Mg2H2SnO5 (Imm2)

Mg2H2SnO5 was modelled from Mg2H2SiO5 (Imm2; itself made from H2Zn2SiO5 by substitution) by replacing Si by Sn.

Structure relaxed by PBEsol in the program VASP. Also run on that structure: the hybrid PBE0@PBE (GPAW) and TPSS (VASP).

Computing times, on virtual CPUs of a shared server
Method | k-points | One run
PBEsol (VASP) | 5×5×5 | not given
TPSS (VASP) | 5×5×5 | not given
PBE0@PBE (GPAW) | 3×3×3 | 7.4 min on 8 CPUs
One run is the wall time to compute the 20-atom cell from scratch, at fixed geometry with those k-points, plus any analysis of its bands, orbitals and charges, which differs between methods.

{"space_group": "Imm2 (No. 44)", "abc_angstrom": [9.256, 10.974, 5.46], "angles": [90, 90, 90], "sites": [["H", "4c", 0.1509, 0, 0.6512], ["H", "4c", 0.0838, 0, 0.259], ["O", "8e", 0.3254, 0.2272, 0.1374], ["O", "4d", 0, 0.3355, 0.1301], ["O", "4c", 0.2189, 0, 0.5145], ["O", "2b", 0.5, 0, 0.1457], ["O", "2a", 0, 0, 0.1459], ["Mg", "8e", 0.3078, 0.1621, 0.4709], ["Sn", "4d", 0, 0.3378, 0.486]]}

Mg has 4 O at 1.95 to 1.98 Å; Sn has 4 O at 1.94 to 1.98 Å.

Method | Band gap (eV) | Formation energy (eV/atom) | Volume per atom (Å³) | Harmonic-mean electron mass (m_e)
PBEsol | 2.27 | −1.841 | 13.86 | 0.452
PBE0@PBE | 5.02 | n/a | n/a | n/a
TPSS | 2.60 | n/a | n/a | 0.473

In PBEsol the gap is nearly direct; the valence edge is mainly O p; the conduction edge is mainly O p, Sn s and O s. The machine-learned potential MACE-MPA-0 has no result, as it relaxes the crystal to another structure.